Relaxed structures: Mg4STe3

In Mg4STe3, a fraction x of the Mg atoms was replaced by Hg. Every composition used one cell of 16 atoms with 8 of these sites, and the atoms and the lattice relaxed.

Mg4STe3 (Cm), relaxed in PBEsol (VASP):
{"group": "Cm", "cell": {"a": 7.624, "b": 4.405, "c": 14.714, "beta": 99.97}, "sites": [["Mg", "2a", 0.1183, 0, 0.355], ["Mg", "2a", 0.1274, 0.5, 0.8824], ["Mg", "2a", 0.3728, 0.5, 0.6185], ["Mg", "2a", 0.3823, 0, 0.1471], ["S", "2a", 0.4384, 0, 0.3152], ["Te", "2a", 0.1823, 0, 0.5469], ["Te", "2a", 0.1915, 0.5, 0.0744], ["Te", "2a", 0.4369, 0.5, 0.8106]]}

Mg4STe3 (Cm), relaxed in r2SCAN (VASP):
{"group": "Cm", "cell": {"a": 7.653, "b": 4.42, "c": 14.743, "beta": 99.98}, "sites": [["Mg", "2a", 0.1186, 0, 0.3557], ["Mg", "2a", 0.1274, 0.5, 0.8822], ["Mg", "2a", 0.3729, 0.5, 0.6187], ["Mg", "2a", 0.3821, 0, 0.1463], ["S", "2a", 0.4381, 0, 0.3142], ["Te", "2a", 0.1825, 0, 0.5476], ["Te", "2a", 0.1915, 0.5, 0.0743], ["Te", "2a", 0.437, 0.5, 0.8109]]}

Mg7HgS2Te6 (Pm), relaxed in r2SCAN (VASP):
{"group": "Pm", "cell": {"a": 7.663, "b": 4.44, "c": 14.774, "beta": 100.06}, "sites": [["Hg", "1b", 0.8719, 0.5, 0.1177], ["Mg", "1a", 0.1274, 0, 0.3833], ["Mg", "1a", 0.375, 0, 0.1155], ["Mg", "1a", 0.6168, 0, 0.8531], ["Mg", "1a", 0.8811, 0, 0.6446], ["Mg", "1b", 0.1184, 0.5, 0.8532], ["Mg", "1b", 0.3814, 0.5, 0.6446], ["Mg", "1b", 0.6275, 0.5, 0.3824], ["S", "1a", 0.5613, 0, 0.6853], ["S", "1b", 0.0617, 0.5, 0.6855], ["Te", "1a", 0.072, 0, 0.1915], ["Te", "1a", 0.3077, 0, 0.9246], ["Te", "1a", 0.8169, 0, 0.4528], ["Te", "1b", 0.3176, 0.5, 0.453], ["Te", "1b", 0.5564, 0.5, 0.1904], ["Te", "1b", 0.8071, 0.5, 0.9225]]}

Mg2Hg2STe3 (Pm), relaxed in r2SCAN (VASP):
{"group": "Pm", "cell": {"a": 7.714, "b": 4.506, "c": 14.933, "beta": 100.96}, "sites": [["Hg", "1a", 0.1399, 0, 0.3811], ["Hg", "1a", 0.3697, 0, 0.1175], ["Hg", "1a", 0.6149, 0, 0.861], ["Hg", "1a", 0.8752, 0, 0.636], ["Mg", "1b", 0.1144, 0.5, 0.8512], ["Mg", "1b", 0.3843, 0.5, 0.649], ["Mg", "1b", 0.6255, 0.5, 0.3802], ["Mg", "1b", 0.8723, 0.5, 0.119], ["S", "1a", 0.5503, 0, 0.6833], ["S", "1b", 0.0735, 0.5, 0.6869], ["Te", "1a", 0.0562, 0, 0.1884], ["Te", "1a", 0.2958, 0, 0.925], ["Te", "1a", 0.815, 0, 0.445], ["Te", "1b", 0.329, 0.5, 0.4568], ["Te", "1b", 0.5679, 0.5, 0.1904], ["Te", "1b", 0.8162, 0.5, 0.9291]]}

MgHg7S2Te6 (Pm), relaxed in r2SCAN (VASP):
{"group": "Pm", "cell": {"a": 8.094, "b": 4.479, "c": 14.895, "beta": 100.13}, "sites": [["Hg", "1a", 0.129, 0, 0.3662], ["Hg", "1a", 0.3789, 0, 0.1153], ["Hg", "1a", 0.6257, 0, 0.8367], ["Hg", "1a", 0.9817, 0, 0.6238], ["Hg", "1b", 0.1113, 0.5, 0.8838], ["Hg", "1b", 0.6096, 0.5, 0.4003], ["Hg", "1b", 0.8493, 0.5, 0.1267], ["Mg", "1b", 0.373, 0.5, 0.6516], ["S", "1a", 0.5069, 0, 0.6718], ["S", "1b", 0.089, 0.5, 0.6961], ["Te", "1a", 0.0591, 0, 0.1772], ["Te", "1a", 0.3187, 0, 0.9256], ["Te", "1a", 0.8217, 0, 0.444], ["Te", "1b", 0.2992, 0.5, 0.4539], ["Te", "1b", 0.5549, 0.5, 0.1998], ["Te", "1b", 0.792, 0.5, 0.9273]]}

Hg4STe3 (Cm), relaxed in PBEsol (VASP):
{"group": "Cm", "cell": {"a": 7.79, "b": 4.501, "c": 14.939, "beta": 100.09}, "sites": [["Hg", "2a", 0.1195, 0, 0.3578], ["Hg", "2a", 0.1275, 0.5, 0.8816], ["Hg", "2a", 0.3732, 0.5, 0.6203], ["Hg", "2a", 0.3809, 0, 0.1423], ["S", "2a", 0.4384, 0, 0.3153], ["Te", "2a", 0.1831, 0, 0.5504], ["Te", "2a", 0.1905, 0.5, 0.0715], ["Te", "2a", 0.4369, 0.5, 0.8108]]}

Hg4STe3 (Cm), relaxed in r2SCAN (VASP):
{"group": "Cm", "cell": {"a": 7.868, "b": 4.546, "c": 15.06, "beta": 100.1}, "sites": [["Hg", "2a", 0.1201, 0, 0.3588], ["Hg", "2a", 0.1273, 0.5, 0.8815], ["Hg", "2a", 0.373, 0.5, 0.6205], ["Hg", "2a", 0.3808, 0, 0.1414], ["S", "2a", 0.4382, 0, 0.3144], ["Te", "2a", 0.183, 0, 0.5508], ["Te", "2a", 0.1907, 0.5, 0.0716], ["Te", "2a", 0.437, 0.5, 0.811]]}
